Relaxed structures: Hf2Si

The crystal structure of Hf2Si was changed from I4/mcm to Pnma or P-62m. The composition was held, and the atoms and the lattice relaxed within each structure's symmetry.

Hf2Si (I4/mcm), relaxed in BEEF-vdW (VASP):
{"group": "I4/mcm", "cell": {"a": 6.574, "c": 5.182}, "sites": [["Hf", "8h", 0.1569, 0.3431, 0.5], ["Si", "4a", 0, 0, 0.25]]}

Hf2Si (I4/mcm), relaxed in HSE06 (our DFT code):
{"group": "I4/mcm", "cell": {"a": 6.582, "c": 5.176}, "sites": [["Hf", "8h", 0.1563, 0.3437, 0.5], ["Si", "4a", 0, 0, 0.25]]}

Hf2Si (I4/mcm), relaxed in HSE12 (our DFT code):
{"group": "I4/mcm", "cell": {"a": 6.582, "c": 5.172}, "sites": [["Hf", "8h", 0.1562, 0.3438, 0.5], ["Si", "4a", 0, 0, 0.25]]}

Hf2Si (Pnma), relaxed in r2SCAN (our DFT code):
{"group": "Pnma", "cell": {"a": 7.05, "b": 3.829, "c": 8.434}, "sites": [["Hf", "4c", 0.0393, 0.25, 0.8336], ["Hf", "4c", 0.1362, 0.25, 0.4341], ["Si", "4c", 0.2465, 0.25, 0.1322]]}

Hf2Si (Pnma), relaxed in PBEsol (our DFT code):
{"group": "Pnma", "cell": {"a": 7.0, "b": 3.757, "c": 8.457}, "sites": [["Hf", "4c", 0.0422, 0.25, 0.8323], ["Hf", "4c", 0.1354, 0.25, 0.4323], ["Si", "4c", 0.2449, 0.25, 0.1321]]}

Hf2Si (Pnma), relaxed in HSE12 (our DFT code):
{"group": "Pnma", "cell": {"a": 7.047, "b": 3.907, "c": 8.346}, "sites": [["Hf", "4c", 0.0372, 0.25, 0.8352], ["Hf", "4c", 0.1375, 0.25, 0.4372], ["Si", "4c", 0.2471, 0.25, 0.1318]]}

Hf2Si (P-62m), relaxed in r2SCAN (our DFT code):
{"group": "P-62m", "cell": {"a": 7.262, "c": 3.717}, "sites": [["Hf", "3f", 0, 0.4043, 0], ["Hf", "3g", 0, 0.7443, 0.5], ["Si", "1a", 0, 0, 0], ["Si", "2d", "1/3", "2/3", 0.5]]}

Hf2Si (P-62m), relaxed in PBEsol (our DFT code):
{"group": "P-62m", "cell": {"a": 7.225, "c": 3.681}, "sites": [["Hf", "3f", 0, 0.4039, 0], ["Hf", "3g", 0, 0.7432, 0.5], ["Si", "1a", 0, 0, 0], ["Si", "2d", "1/3", "2/3", 0.5]]}

Hf2Si (P-62m), relaxed in LDA (Quantum ESPRESSO):
{"group": "P-62m", "cell": {"a": 7.167, "c": 3.658}, "sites": [["Hf", "3f", 0, 0.4041, 0], ["Hf", "3g", 0, 0.7428, 0.5], ["Si", "1a", 0, 0, 0], ["Si", "2d", "1/3", "2/3", 0.5]]}

Hf2Si (P-62m), relaxed in BEEF-vdW (VASP):
{"group": "P-62m", "cell": {"a": 7.285, "c": 3.72}, "sites": [["Hf", "3f", 0, 0.4041, 0], ["Hf", "3g", 0, 0.7438, 0.5], ["Si", "1a", 0, 0, 0], ["Si", "2d", "1/3", "2/3", 0.5]]}

Hf2Si (P-62m), relaxed in HSE06 (our DFT code):
{"group": "P-62m", "cell": {"a": 7.273, "c": 3.73}, "sites": [["Hf", "3f", 0, 0.4046, 0], ["Hf", "3g", 0, 0.7453, 0.5], ["Si", "1a", 0, 0, 0], ["Si", "2d", "1/3", "2/3", 0.5]]}

Hf2Si (P-62m), relaxed in HSE12 (our DFT code):
{"group": "P-62m", "cell": {"a": 7.268, "c": 3.73}, "sites": [["Hf", "3f", 0, 0.4048, 0], ["Hf", "3g", 0, 0.7457, 0.5], ["Si", "1a", 0, 0, 0], ["Si", "2d", "1/3", "2/3", 0.5]]}
